Relaxed structures: MnB2

Biaxial strain was applied to MnB2 in the (0001) plane. Positive strain is tensile. The atoms and the rest of the lattice relaxed, so that the only stress is the imposed one.

MnB2 (P6/mmm), -1.6% biaxial strain in the (0001) plane, spin-polarized, relaxed in PBEsol (Quantum ESPRESSO):
{"group": "P6/mmm", "cell": {"a": 2.94, "c": 2.925}, "sites": [["B", "2d", "1/3", "2/3", 0.5], ["Mn", "1a", 0, 0, 0]]}

MnB2 (P6/mmm), -0.8% biaxial strain in the (0001) plane, spin-polarized, relaxed in PBEsol (Quantum ESPRESSO):
{"group": "P6/mmm", "cell": {"a": 2.964, "c": 2.903}, "sites": [["B", "2d", "1/3", "2/3", 0.5], ["Mn", "1a", 0, 0, 0]]}

MnB2 (P6/mmm), +0.8% biaxial strain in the (0001) plane, spin-polarized, relaxed in PBEsol (Quantum ESPRESSO):
{"group": "P6/mmm", "cell": {"a": 3.012, "c": 2.867}, "sites": [["B", "2d", "1/3", "2/3", 0.5], ["Mn", "1a", 0, 0, 0]]}

MnB2 (P6/mmm), +1.6% biaxial strain in the (0001) plane, spin-polarized, relaxed in PBEsol (Quantum ESPRESSO):
{"group": "P6/mmm", "cell": {"a": 3.036, "c": 2.851}, "sites": [["B", "2d", "1/3", "2/3", 0.5], ["Mn", "1a", 0, 0, 0]]}

MnB2 (P6/mmm), +1.6% biaxial strain in the (0001) plane, other dimensions held, spin-polarized, relaxed in PBEsol (Quantum ESPRESSO):
{"group": "P6/mmm", "cell": {"a": 3.036, "c": 2.883}, "sites": [["B", "2d", "1/3", "2/3", 0.5], ["Mn", "1a", 0, 0, 0]]}
